Computed properties of VNbCSi (R3m)

VNbCSi was modelled from TiNbCSi (R3m; itself made from TiNbC2 by substitution) by replacing Ti by V.

Method
GPAW relaxed the cell in PBEsol, with GPAW's PBE PAW data sets, plane waves to 550 eV, Gaussian smearing of 0.1 eV. A copy was also relaxed with the machine-learned potential MACE-MPA-0.

Computing times, on virtual CPUs of a shared server
Method | k-points | One run
PBEsol (GPAW) | 14×14×14 | 3 min on 8 CPUs
MACE-MPA-0 | n/a | under 1 s on 1 CPU
One run is the wall time to compute the 4-atom cell from scratch, at fixed geometry with those k-points, plus any analysis of its bands, orbitals and charges, which differs between methods.

A machine-learned potential finds that this structure, once disturbed, distorts and gains at least 20 meV per atom. The density of states is a broadened average over interpolated bands, and can be 20% or more from the value at the Fermi level itself. The formation energy's elemental references include diamond-cubic C. The Fermi velocity is from interpolated bands, which at times puts it 10 to 20% too low.

Structure
The crystal is trigonal (R3m). Its primitive cell in JSON:
{"lattice_angstrom": [[1.5042, 2.6054, 0.0], [-1.5042, 2.6054, 0.0], [0.0, -1.7369, 6.4605]], "species": ["C", "Si", "V", "Nb"], "fractional": [[0.7561, 0.7561, 0.2684], [0.2451, 0.2451, 0.7352], [0.4753, 0.4753, 0.4259], [0.0235, 0.0235, 0.0705]]}

Properties
Property | Method and value
Formation energy (eV/atom) | PBEsol gives −0.467, MACE-MPA-0 gives −0.466
Volume per atom (Å³) | PBEsol gives 12.66, MACE-MPA-0 gives 13.06
Bulk modulus (GPa) | MACE-MPA-0 gives 176
Density of states at E_F (states/eV per atom) | PBEsol gives 0.89
Mean Fermi velocity (10⁵ m/s) | PBEsol gives 3.5

It has no band gap in PBEsol, and the states at the Fermi level are mainly V d and Nb d.

Stability
At 0 K, MACE-MPA-0 finds it unstable, with imaginary vibration in a supercell of 16 atoms (down to 128i cm⁻¹).